Relaxed structures: HfFePdAl

In HfFePdAl, one Al atom in 8 was replaced by Ni, Cd or Pb. All runs used one cell of 32 atoms, in which the atoms and the lattice relaxed.

HfFePdAl (I-4m2), spin-polarized, relaxed in PBEsol:
{"group": "I-4m2", "cell": {"a": 4.359, "c": 6.207}, "sites": [["Al", "2b", 0, 0, 0.5], ["Fe", "2c", 0, 0.5, 0.25], ["Hf", "2a", 0, 0, 0], ["Pd", "2d", 0, 0.5, 0.75]]}

HfFePdAl (I-4m2), spin-polarized, relaxed in r2SCAN:
{"group": "I-4m2", "cell": {"a": 4.413, "c": 6.256}, "sites": [["Al", "2b", 0, 0, 0.5], ["Fe", "2c", 0, 0.5, 0.25], ["Hf", "2a", 0, 0, 0], ["Pd", "2d", 0, 0.5, 0.75]]}

Ni substituting for Al in HfFePdAl (I-4m2), 1 in 8, spin-polarized, relaxed in PBEsol:
{"group": "I-4m2", "cell": {"a": 8.699, "c": 12.349}, "sites": [["Al", "2b", 0, 0, 0.5], ["Al", "4f", 0, 0.5, 0.5001], ["Al", "8h", 0.25, 0.25, 0.75], ["Fe", "8i", 0, 0.2484, 0.3758], ["Fe", "8i", 0, 0.2493, 0.875], ["Hf", "2c", 0, 0.5, 0.25], ["Hf", "2d", 0, 0.5, 0.75], ["Hf", "4e", 0, 0, 0.246], ["Hf", "8g", 0.2458, 0.2458, 0], ["Ni", "2a", 0, 0, 0], ["Pd", "8i", 0, 0.2496, 0.6247], ["Pd", "8i", 0, 0.2538, 0.1269]]}

Ni substituting for Al in HfFePdAl (I-4m2), 1 in 8, spin-polarized, relaxed in r2SCAN:
{"group": "I-4m2", "cell": {"a": 8.831, "c": 12.467}, "sites": [["Al", "2a", 0, 0, 0], ["Al", "4f", 0, 0.5, 0.0001], ["Al", "8h", 0.2492, 0.2508, 0.25], ["Fe", "8i", 0, 0.2449, 0.6228], ["Fe", "8i", 0, 0.2492, 0.1245], ["Hf", "2c", 0, 0.5, 0.25], ["Hf", "2d", 0, 0.5, 0.75], ["Hf", "4e", 0, 0, 0.2531], ["Hf", "8g", 0.2478, 0.2478, 0.5], ["Ni", "2b", 0, 0, 0.5], ["Pd", "8i", 0, 0.2506, 0.8738], ["Pd", "8i", 0, 0.2538, 0.3738]]}

Cd substituting for Al in HfFePdAl (I-4m2), 1 in 8, spin-polarized, relaxed in PBEsol:
{"group": "I-4m2", "cell": {"a": 8.745, "c": 12.439}, "sites": [["Al", "2a", 0, 0, 0], ["Al", "4f", 0, 0.5, 0.0008], ["Al", "8h", 0.2493, 0.2507, 0.25], ["Cd", "2b", 0, 0, 0.5], ["Fe", "8i", 0, 0.2488, 0.8756], ["Fe", "8i", 0, 0.2562, 0.3719], ["Hf", "2c", 0, 0.5, 0.25], ["Hf", "2d", 0, 0.5, 0.75], ["Hf", "4e", 0, 0, 0.2503], ["Hf", "8g", 0.2497, 0.2497, 0.5], ["Pd", "8i", 0, 0.2486, 0.1243], ["Pd", "8i", 0, 0.2562, 0.6281]]}

Cd substituting for Al in HfFePdAl (I-4m2), 1 in 8, spin-polarized, relaxed in r2SCAN:
{"group": "I-4m2", "cell": {"a": 8.865, "c": 12.546}, "sites": [["Al", "2d", 0, 0.5, 0.75], ["Al", "4e", 0, 0, 0.2495], ["Al", "8g", 0.2497, 0.2497, 0], ["Cd", "2c", 0, 0.5, 0.25], ["Fe", "8i", 0, 0.2446, 0.1221], ["Fe", "8i", 0, 0.2512, 0.6257], ["Hf", "2a", 0, 0, 0], ["Hf", "2b", 0, 0, 0.5], ["Hf", "4f", 0, 0.5, 0.0001], ["Hf", "8h", 0.2499, 0.2501, 0.75], ["Pd", "8i", 0, 0.2435, 0.378], ["Pd", "8i", 0, 0.251, 0.8746]]}

Pb substituting for Al in HfFePdAl (I-4m2), 1 in 8, spin-polarized, relaxed in PBEsol:
{"group": "I-4m2", "cell": {"a": 8.777, "c": 12.496}, "sites": [["Al", "2c", 0, 0.5, 0.25], ["Al", "4e", 0, 0, 0.2509], ["Al", "8g", 0.249, 0.249, 0.5], ["Fe", "8i", 0, 0.2444, 0.622], ["Fe", "8i", 0, 0.2515, 0.126], ["Hf", "2a", 0, 0, 0], ["Hf", "2b", 0, 0, 0.5], ["Hf", "4f", 0, 0.5, 0.0023], ["Hf", "8h", 0.2479, 0.2521, 0.25], ["Pb", "2d", 0, 0.5, 0.75], ["Pd", "8i", 0, 0.241, 0.8797], ["Pd", "8i", 0, 0.2505, 0.3747]]}

Pb substituting for Al in HfFePdAl (I-4m2), 1 in 8, spin-polarized, relaxed in r2SCAN:
{"group": "I-4m2", "cell": {"a": 8.881, "c": 12.602}, "sites": [["Al", "2b", 0, 0, 0.5], ["Al", "4f", 0, 0.5, 0.5008], ["Al", "8h", 0.2491, 0.2509, 0.75], ["Fe", "8i", 0, 0.2485, 0.376], ["Fe", "8i", 0, 0.2552, 0.872], ["Hf", "2c", 0, 0.5, 0.25], ["Hf", "2d", 0, 0.5, 0.75], ["Hf", "4e", 0, 0, 0.2524], ["Hf", "8g", 0.2478, 0.2478, 0.5], ["Pb", "2a", 0, 0, 0], ["Pd", "8i", 0, 0.2497, 0.6248], ["Pd", "8i", 0, 0.2592, 0.1298]]}
